Relaxed structures: YGa3B4O12

In YGa3B4O12, every Y atom was replaced by Sc, In or Gd. Each began in the structure of YGa3B4O12, and the atoms and the lattice relaxed within its symmetry.

YGa3B4O12 (R32), relaxed in PBE (VASP):
{"group": "R32", "cell": {"a": 9.55, "c": 7.548}, "sites": [["B", "3a", 0, 0, 0], ["B", "9d", 0, 0.4477, 0], ["Ga", "9e", 0, 0.5497, 0.5], ["O", "9d", 0, 0.5927, 0], ["O", "9d", 0, 0.8548, 0], ["O", "18f", 0.0255, 0.2106, 0.6824], ["Y", "3b", 0, 0, 0.5]]}

GdGa3B4O12 (R32), spin-polarized, relaxed in PBE (VASP):
{"group": "R32", "cell": {"a": 9.572, "c": 7.579}, "sites": [["B", "3a", 0, 0, 0], ["B", "9d", 0, 0.4469, 0], ["Ga", "9e", 0, 0.5502, 0.5], ["Gd", "3b", 0, 0, 0.5], ["O", "9d", 0, 0.5919, 0], ["O", "9d", 0, 0.8549, 0], ["O", "18f", 0.0259, 0.2121, 0.6843]]}

ScGa3B4O12 (R32), held on the lattice of YGa3B4O12, relaxed in PBE (VASP):
{"group": "R32", "cell": {"a": 9.55, "c": 7.548}, "sites": [["B", "3a", 0, 0, 0], ["B", "9d", 0, 0.4515, 0], ["Ga", "9e", 0, 0.5485, 0.5], ["O", "9d", 0, 0.5956, 0], ["O", "9d", 0, 0.855, 0], ["O", "18f", 0.0225, 0.2053, 0.6772], ["Sc", "3b", 0, 0, 0.5]]}
